Relaxed structures: VCoNiSi6

Films of VCoNiSi6 with (100) faces were cut to different thicknesses. Each has the bulk's composition, and bare surfaces. The in-plane lattice was held at the bulk's, and all atoms relaxed.

The (100) surface of VCoNiSi6 (I4mm), 3.6 Å film, relaxed in PBE (Quantum ESPRESSO):
18
Lattice="18.8511 0 0 0 3.6223 0 0 0 14.8116" pbc="T T F"
Co 2.774 1.811 6.218
Ni 9.797 1.811 6.22
Si 4.33 0 6.314
Si 8.175 0 6.319
Si 1.335 0 6.486
Si 11.299 0 6.518
Si 17.613 0 6.819
Si 13.802 0 6.858
V 15.706 1.811 6.987
V 6.28 0 7.824
Si 4.376 1.811 7.954
Si 8.188 1.811 7.993
Si 1.873 1.811 8.294
Si 10.761 1.811 8.326
Si 13.756 1.811 8.497
Si 17.6 1.811 8.493
Ni 0.372 0 8.591
Co 12.199 0 8.594

The (100) surface of VCoNiSi6 (I4mm), 5.4 Å film, relaxed in PBE (Quantum ESPRESSO) (doubtful: the cell's symmetry or starting geometry may have kept it from a lower structure):
27
Lattice="18.8511 0 0 0 3.6223 0 0 0 16.6233" pbc="T T F"
Si 1.537 0 6.438
Co 2.957 1.811 6.434
Si 8.049 0 6.547
Si 11.055 0 6.45
Si 13.925 0 6.548
Si 17.524 0 6.499
Ni 9.591 1.811 6.468
Si 4.46 0 6.567
V 15.728 1.811 6.648
Ni 0.201 0 8.312
V 6.253 0 8.312
Co 12.378 0 8.312
Si 1.688 1.811 8.312
Si 4.394 1.811 8.312
Si 8.101 1.811 8.312
Si 10.986 1.811 8.312
Si 13.896 1.811 8.312
Si 17.517 1.811 8.312
V 15.728 1.811 9.976
Si 4.46 0 10.056
Si 8.049 0 10.076
Si 13.925 0 10.075
Si 17.524 0 10.124
Si 1.537 0 10.185
Si 11.055 0 10.173
Co 2.957 1.811 10.189
Ni 9.591 1.811 10.155

The (100) surface of VCoNiSi6 (I4mm), 7.2 Å film, relaxed in PBE (Quantum ESPRESSO):
36
Lattice="18.8511 0 0 0 3.6223 0 0 0 18.4349" pbc="T T F"
Si 10.7 0 6.277
Ni 9.212 1.811 6.327
Si 14.224 0 6.398
Si 17.853 0 6.513
Si 1.572 0 6.584
Si 7.63 0 6.624
Co 3.054 1.811 6.634
V 15.962 1.811 6.613
Si 4.544 0 6.829
Co 12.364 0 7.87
Si 10.962 1.811 7.973
Si 13.864 1.811 7.988
Si 7.969 1.811 8.305
Si 17.682 1.811 8.296
Si 1.767 1.811 8.499
Ni 0.288 0 8.551
Si 4.373 1.811 8.566
V 6.215 0 8.663
V 15.64 1.811 9.772
Si 11.193 0 9.935
Si 13.798 0 9.869
Ni 9.714 1.811 9.884
Si 8.257 0 10.139
Si 17.394 0 10.13
Si 4.438 0 10.447
Si 1.536 0 10.461
Co 2.939 1.811 10.565
Si 13.97 1.811 11.606
V 6.536 0 11.822
Co 12.479 0 11.801
Si 17.056 1.811 11.811
Si 8.428 1.811 11.922
Si 10.997 1.811 11.851
Si 4.799 1.811 12.037
Ni 18.638 0 12.108
Si 1.274 1.811 12.158
